Crystal record: Mg2AlNbS6 (R3)

Mg2AlNbS6 was derived from Cd2AlNbS6 (R3; itself made from CaSnO3 by substitution) by replacing Cd by Mg.

How was it computed?
Structure relaxed by PBE in the program VASP. Relaxed separately: the machine-learned potential PET-OMat-S.

Computing times, on virtual CPUs of a shared server
Method | k-points | One run
PBE (VASP) | 6×6×6 | 3.1 min on 2 CPUs
PET-OMat-S | n/a | under 1 s on 1 CPU
One run is the wall time to compute the 10-atom cell from scratch, at fixed geometry with those k-points, plus any analysis of its bands, orbitals and charges, which differs between methods.

An atom moved by 0.9 Å as the cell relaxed, so its bonds may not be those that it was built with. The formation energy's elemental references include the S8 molecule.

What does the calculation predict?
Band gap (eV): PBE gives 0.94
Formation energy (eV/atom): PBE gives −1.079, PET-OMat-S gives −1.065
Volume per atom (Å³): PBE gives 20.40, PET-OMat-S gives 20.49
Bulk modulus (GPa): PET-OMat-S gives 50

In PBE the gap is indirect; the valence edge is mainly S p; the conduction edge is mainly Nb d.

What is known of its stability?
At 0 K, PET-OMat-S finds no imaginary vibration in a supercell of 80 atoms.

Where are the atoms?
The crystal is trigonal (R3). Its primitive cell in JSON:
{"lattice_angstrom": [[5.2645, -3.5254, 3.1135], [1.1159, -6.9708, 0.0], [5.2645, -3.5254, -3.1135]], "species": ["Al", "S", "S", "S", "S", "S", "S", "Nb", "Mg", "Mg"], "fractional": [[0.1395, 0.1395, 0.1395], [0.4207, 0.0376, 0.7687], [0.0376, 0.7687, 0.4207], [0.7687, 0.4207, 0.0376], [0.5422, 0.9077, 0.2308], [0.2308, 0.5422, 0.9077], [0.9077, 0.2308, 0.5422], [0.8396, 0.8396, 0.8396], [0.4629, 0.4629, 0.4629], [0.6504, 0.6504, 0.6504]]}